Relaxed structures: GdTaO4

In GdTaO4, one Gd atom in 4 was replaced by Cd, Er or Lu. All runs used one cell of 24 atoms, in which the atoms and the lattice relaxed.

Cd substituting for Gd in GdTaO4 (P2/c), 1 in 4, spin-polarized, relaxed in PBEsol:
24
Lattice="4.5318 0 5.284 -5.1293 5.5464 -0.0171 -5.1293 -5.5464 -0.0171" pbc="T T T"
O -3.713 -2.42 -0.012
O -3.685 3.22 0.073
O -9.047 0.506 0.529
O -3.887 0.51 0.529
Ta -2.714 -3.825 1.308
Gd -5.275 -1.277 1.277
Gd -0.153 -1.277 1.34
Ta -2.714 1.752 1.308
O -6.639 0.506 2.053
O -1.541 0.51 2.087
O -1.743 3.22 2.544
O -4.041 -3.145 2.64
O -1.715 -2.42 2.629
O -4.042 2.399 2.633
O -4.221 -0.494 3.158
O 0.96 -0.525 3.174
Gd -5.577 1.286 3.933
Ta -2.973 3.817 3.931
Ta -3.053 -1.73 3.952
Cd -0.448 1.156 3.95
O -1.856 -0.525 4.726
O 3.325 -0.494 4.742
O -1.985 2.401 5.243
O -1.983 -3.147 5.25

Cd substituting for Gd in GdTaO4 (P2/c), 1 in 4, spin-polarized, relaxed in r2SCAN:
24
Lattice="4.5516 0 5.322 -5.1409 5.5993 -0.0264 -5.1409 -5.5993 -0.0264" pbc="T T T"
O -3.701 -2.432 -0.008
O -3.689 3.256 0.07
O -9.062 0.528 0.522
O -3.886 0.542 0.528
Ta -2.718 -3.867 1.311
Gd -5.284 -1.288 1.273
Gd -0.151 -1.288 1.348
Ta -2.718 1.788 1.311
O -6.655 0.528 2.047
O -1.549 0.542 2.093
O -1.734 -2.432 2.63
O -4.044 2.42 2.644
O -1.747 3.256 2.551
O -4.036 -3.195 2.661
O -4.221 -0.523 3.176
O 0.968 -0.544 3.207
Gd -5.583 1.291 3.945
Ta -2.973 3.855 3.944
Ta -3.052 -1.744 3.973
Cd -0.442 1.153 3.972
O -1.852 -0.544 4.737
O 3.337 -0.523 4.768
O -1.981 -3.18 5.273
O -1.989 2.404 5.256

Lu substituting for Gd in GdTaO4 (P2/c), 1 in 4, spin-polarized, relaxed in PBEsol:
24
Lattice="4.5011 0 5.2618 -5.1221 5.4493 0.0065 -5.1221 -5.4493 0.0065" pbc="T T T"
O -6.491 2.356 0.028
O -6.506 -3.043 0.06
O -9.011 0.442 0.547
O -3.91 0.482 0.512
Ta -2.716 -3.777 1.32
Gd -5.282 -1.277 1.311
Gd -0.15 -1.277 1.33
Ta -2.716 1.674 1.32
O -6.666 0.442 2.107
O -1.523 0.482 2.128
O -4.064 -3.093 2.619
O -4.049 2.406 2.587
O -1.709 -2.398 2.669
O -1.682 3.057 2.695
O -4.196 -0.445 3.156
O 0.895 -0.445 3.21
Ta -3.035 -1.675 3.951
Gd -5.588 1.277 3.958
Lu -0.466 1.267 3.951
Ta -3.019 3.774 3.958
O -1.827 -0.445 4.693
O 3.264 -0.445 4.746
O 0.777 -2.398 5.234
O 0.751 3.057 5.207

Lu substituting for Gd in GdTaO4 (P2/c), 1 in 4, spin-polarized, relaxed in r2SCAN:
24
Lattice="4.5264 0 5.296 -5.1375 5.4912 -0.0049 -5.1375 -5.4912 -0.0049" pbc="T T T"
O -6.53 -3.078 0.041
O -6.515 2.36 0.005
O -9.031 0.462 0.532
O -3.915 0.505 0.504
Ta -2.721 -3.806 1.32
Gd -5.297 -1.285 1.303
Gd -0.146 -1.285 1.337
Ta -2.721 1.688 1.32
O -6.687 0.462 2.099
O -1.528 0.505 2.136
O -4.065 -3.131 2.631
O -4.05 2.414 2.595
O -1.717 -2.406 2.669
O -1.69 3.095 2.697
O -4.196 -0.466 3.162
O 0.911 -0.465 3.23
Ta -3.036 -1.688 3.962
Gd -5.596 1.285 3.963
Lu -0.458 1.272 3.968
Ta -3.018 3.803 3.97
O -1.827 -0.465 4.707
O 3.279 -0.466 4.775
O 0.774 3.095 5.24
O 0.8 -2.406 5.268

Lu substituting for Gd in GdTaO4 (P2/c), 1 in 4, spin-polarized, relaxed in HSE06:
24
Lattice="4.529 0 5.2903 -5.1406 5.5202 -0.0047 -5.1406 -5.5202 -0.0047" pbc="T T T"
O -6.54 -3.106 0.017
O -9.044 0.491 0.544
O -3.918 0.53 0.515
Ta -2.723 -3.811 1.319
Gd -5.301 -1.28 1.301
Gd -0.146 -1.28 1.337
Ta -2.723 1.716 1.319
O -6.684 0.491 2.084
O -1.528 0.53 2.123
O -1.727 -2.408 2.642
O -4.047 2.414 2.617
O -4.056 -3.158 2.655
O -1.709 3.13 2.659
O -4.206 -0.495 3.171
O 0.909 -0.492 3.234
Ta -3.039 -1.713 3.958
Gd -5.599 1.28 3.959
Lu -0.459 1.256 3.964
Ta -3.02 3.807 3.966
O -1.826 -0.492 4.694
O 3.288 -0.495 4.757
O 0.809 -2.408 5.286
O -2.002 2.362 5.268
O 0.792 3.13 5.269
